Relaxed structures: WN

One point defect at a time was put into WN: W vacancy; H interstitial. The perfect cell has 36 atoms. Its lattice was held, and the atoms relaxed.

A neutral W vacancy in WN (P63/mmc), 36-atom cell, relaxed in PBEsol (VASP):
{"group": "R-3m", "cell": {"a": 8.481, "c": 17.284}, "sites": [["N", "18h", 0.1089, 0.5545, 0.748], ["N", "18h", 0.1102, 0.5551, 0.4166], ["N", "18h", 0.1104, 0.2208, 0.4175], ["W", "3b", 0, 0, 0.5], ["W", "6c", 0, 0, 0.1563], ["W", "6c", 0, 0, 0.3309], ["W", "18f", 0, 0.3355, 0], ["W", "18g", 0, 0.3352, 0.5]]}

A neutral H interstitial in WN (P63/mmc), 36-atom cell, relaxed in PBEsol (VASP):
{"group": "R3m", "cell": {"a": 8.481, "c": 17.284}, "sites": [["H", "3a", 0, 0, 0.6884], ["N", "3a", 0, 0, 0.1359], ["N", "3a", 0, 0, 0.472], ["N", "3a", 0, 0, 0.8091], ["N", "9b", 0.2176, 0.4353, 0.3026], ["N", "9b", 0.2206, 0.1103, 0.3054], ["N", "9b", 0.222, 0.111, 0.9722], ["N", "18c", 0.0001, 0.3329, 0.8055], ["W", "9b", 0.1047, 0.5523, 0.3896], ["W", "9b", 0.1093, 0.5546, 0.722], ["W", "9b", 0.1095, 0.219, 0.2216], ["W", "9b", 0.1105, 0.221, 0.5556], ["W", "9b", 0.1109, 0.5554, 0.0555], ["W", "9b", 0.1111, 0.2222, 0.8895]]}
